Crystal record: Sr8VGe2O14 (C2)

The starting structure is that of Sr8PtSi2O14 (C2), with Pt replaced by V, and Si replaced by Ge.

Method
VASP relaxed the atoms and the lattice in PBE+U, with PBE PAW potentials (O, V_pv, Ge_d, Sr_sv), a 520 eV cutoff, Gaussian smearing of 0.05 eV, U = 3.25 eV on V d and 4×4×3 k-points along the computed cell's own vectors. r2SCAN was run once at that geometry, with no U, from the same starting spins. The spins are collinear and spin–orbit coupling is left out, so no moment has an orbital part. An atom's moment is the part within a sphere round it, so the atoms' moments needn't add up to the cell's. In a test, such moments on V to Ni lay typically 0.2 to 0.4 μB from measured ordered moments.

Computing times, on virtual CPUs of a shared Intel Xeon server
Method | k-points | Work | Runs | Total CPU time
PBE+U (VASP) | 4×4×3 | 1 cell of 25 atoms, relaxed | 3 | 2.2 h
r2SCAN (VASP) | 4×4×3 | 1 cell of 25 atoms, fixed geometry | 1 | 1.9 h
A total includes any relaxation, mostly from another method's geometry, and further runs for band edges, spin states, other properties or references, whose cells and meshes can differ.

The PBE+U formation energy is against the pure elements, each relaxed by the same method but with no U on V. It includes the fitted corrections of Wang et al. (2021) that the Materials Project uses: −0.687 eV for each O and −1.700 eV for each V. In a test on known compounds, such values lay typically 0.05 eV per atom from measured enthalpies, and over 0.18 in one case of ten. It doesn't show whether the crystal is stable against other compounds.

Structure
The crystal is monoclinic, C2 (No. 5), with a = 19.117 Å, b = 5.793 Å, c = 7.408 Å, β = 109.3°. These and the sites are of the conventional cell, and the computed one has 25 atoms.

Element | Site | Position | Spin moment in PBE+U (μB) | Spin moment in r2SCAN (μB)
O | 4c | 0.1931, 0.1681, 0.7055 | 0.00 | 0.00
O | 4c | 0.0732, 0.2488, 0.1210 | −0.01 | −0.01
O | 4c | 0.4062, 0.0428, 0.4796 | 0.00 | 0.00
O | 4c | 0.0360, 0.0167, 0.7591 | 0.00 | 0.00
O | 4c | 0.3261, 0.0525, 0.0690 | 0.00 | 0.00
O | 4c | 0.2451, 0.1077, 0.3397 | 0.00 | 0.00
O | 4c | 0.0729, 0.7733, 0.1231 | −0.01 | −0.01
V | 2a | 0, 0.0136, 0 | 0.97 | 0.94
Ge | 4c | 0.1787, 0.4714, 0.7046 | 0.00 | 0.00
Sr | 4c | 0.4762, 0.0119, 0.1994 | 0.00 | 0.00
Sr | 4c | 0.4098, 0.4921, 0.5574 | 0.00 | 0.00
Sr | 4c | 0.3400, 0.5044, 0.0173 | 0.00 | 0.00
Sr | 4c | 0.1824, 0.5033, 0.2785 | 0.00 | 0.00

Results
Property | Method and value
Net spin moment of the 25-atom cell | PBE+U gives 1.00 μB, r2SCAN gives 1.00 μB
Formation energy | PBE+U gives −2.949 eV/atom
Volume | PBE+U gives 15.49 Å³ per atom

In PBE+U the state given has parallel spins, and a gap at the computed k-points. Its spins started with sizes of 3 μB on V. The crystal was relaxed from a start with parallel spins. No other order was tried, so the true one is left open. The relaxation kept the symmetry of the atoms and their starting spins. Any distortions of under 0.02 Å were then averaged out.